Relaxed structures: HfPt3Se8

In HfPt3Se8, every Se atom was replaced by S or Te. Each began in the structure of HfPt3Se8, and the atoms and the lattice relaxed within its symmetry.

HfPt3Se8 (C2/m), relaxed in r2SCAN+rVV10:
{"group": "C2/m", "cell": {"a": 11.878, "b": 7.354, "c": 6.339, "beta": 90.46}, "sites": [["Hf", "2a", 0, 0, 0], ["Pt", "2b", 0, 0.5, 0], ["Pt", "4h", 0, 0.2498, 0.5], ["Se", "4i", 0.1115, 0.5, 0.3358], ["Se", "4i", 0.1237, 0, 0.3529], ["Se", "8j", 0.1239, 0.2632, 0.8263]]}

HfPt3Te8 (C2/m), unstable to distortion according to a learned potential, relaxed in r2SCAN+rVV10 (doubtful: it relaxed to a cell whose proportions differ from the given one's by over 8%):
{"group": "C2/m", "cell": {"a": 12.2, "b": 7.988, "c": 6.884, "beta": 90.45}, "sites": [["Hf", "2a", 0, 0, 0], ["Pt", "2b", 0, 0.5, 0], ["Pt", "4h", 0, 0.2513, 0.5], ["Te", "4i", 0.1133, 0.5, 0.3342], ["Te", "4i", 0.1257, 0, 0.3543], ["Te", "8j", 0.1272, 0.2628, 0.8268]]}

HfPt3S8 (C2/m), held on the lattice of HfPt3Se8, relaxed in PBE+D3(BJ):
{"group": "C2/m", "cell": {"a": 11.087, "b": 7.398, "c": 6.376, "beta": 90.19}, "sites": [["Hf", "2a", 0, 0, 0], ["Pt", "2b", 0, 0.5, 0], ["Pt", "4h", 0, 0.2517, 0.5], ["S", "4i", 0.1057, 0.5, 0.3346], ["S", "4i", 0.1155, 0, 0.3528], ["S", "8j", 0.1165, 0.2642, 0.8249]]}
